Relaxed structures: Ga2AlAs2Sb

Films of Ga2AlAs2Sb with (010) faces were cut to different thicknesses. Each has the bulk's composition, and bare surfaces. Indices refer to the conventional cell of the ordered crystal (Imm2). On the tetragonal axes of the simpler crystal in which Al and Ga aren't told apart, (010) is of the type {100}. The in-plane lattice was held at the bulk's, and all atoms relaxed.

The (010) surface of Ga2AlAs2Sb (Imm2), 4.1 Å film, relaxed in PBEsol (VASP):
12
Lattice="17.4444 0 0 0 4.1242 0 0 0 15.0629" pbc="T T F"
Sb 1.648 0 5.778
As 7.613 0 6.446
As 13.238 0 6.541
Ga 2.723 2.062 6.936
Ga 14.284 2.062 7.389
Al 8.465 2.062 7.479
Al 17.187 0 7.584
Ga 5.562 0 7.674
Ga 11.446 0 8.127
As 4.516 2.062 8.521
As 16.335 2.062 8.617
Sb 10.37 2.062 9.285

The (010) surface of Ga2AlAs2Sb (Imm2), 6.2 Å film, relaxed in PBEsol (VASP):
18
Lattice="17.4444 0 0 0 4.1242 0 0 0 17.1258" pbc="T T F"
Sb 1.425 0 6.135
As 7.124 0 6.311
As 13.165 0 6.318
Ga 2.77 2.062 6.937
Al 8.336 2.062 6.883
Ga 14.367 2.062 6.928
Al 0.199 0 8.563
Ga 6.04 0 8.563
Ga 12.078 0 8.563
As 4.602 2.062 8.563
Sb 10.414 2.062 8.563
As 16.208 2.062 8.563
Ga 2.77 2.062 10.189
Al 8.336 2.062 10.243
Ga 14.367 2.062 10.197
As 7.124 0 10.814
As 13.165 0 10.808
Sb 1.425 0 10.991

The (010) surface of Ga2AlAs2Sb (Imm2), 8.3 Å film, relaxed in PBEsol (VASP):
24
Lattice="17.4444 0 0 0 4.1242 0 0 0 19.1887" pbc="T T F"
Sb 1.485 0 6.175
As 13.256 0 6.236
As 6.988 0 6.302
Al 8.178 2.062 6.913
Ga 14.359 2.062 7.013
Ga 2.723 2.062 7.154
Ga 11.929 0 8.311
Al 0.104 0 8.477
Ga 5.922 0 8.529
Sb 10.316 2.062 8.455
As 16.151 2.062 8.657
As 4.534 2.062 8.765
As 13.256 0 10.424
As 7.429 0 10.532
Sb 1.594 0 10.733
Al 8.826 2.062 10.712
Ga 14.644 2.062 10.66
Ga 3.207 2.062 10.878
Ga 11.445 0 12.035
Ga 5.637 0 12.175
Al 16.9 0 12.275
As 15.71 2.062 12.886
As 4.533 2.062 12.953
Sb 10.207 2.062 13.013

The (010) surface of Ga2AlAs2Sb (Imm2), 10.3 Å film, relaxed in PBEsol (VASP):
30
Lattice="17.4444 0 0 0 4.1242 0 0 0 21.2516" pbc="T T F"
Sb 1.434 0 6.097
As 7.049 0 6.343
As 13.099 0 6.36
Al 8.232 2.062 6.931
Ga 2.687 2.062 7.047
Ga 14.248 2.062 7.037
Al 0.053 0 8.402
Ga 5.918 0 8.541
Ga 11.936 0 8.542
Sb 10.326 2.062 8.514
As 4.533 2.062 8.617
As 16.116 2.062 8.582
Sb 1.523 0 10.626
As 7.281 0 10.626
As 13.287 0 10.626
Ga 3.121 2.062 10.626
Al 8.684 2.062 10.626
Ga 14.704 2.062 10.626
As 4.533 2.062 12.635
Ga 5.918 0 12.711
Ga 11.936 0 12.71
Sb 10.326 2.062 12.738
As 16.116 2.062 12.67
Al 0.053 0 12.849
Ga 2.687 2.062 14.205
Ga 14.248 2.062 14.214
Al 8.232 2.062 14.32
As 7.049 0 14.908
As 13.099 0 14.891
Sb 1.434 0 15.154
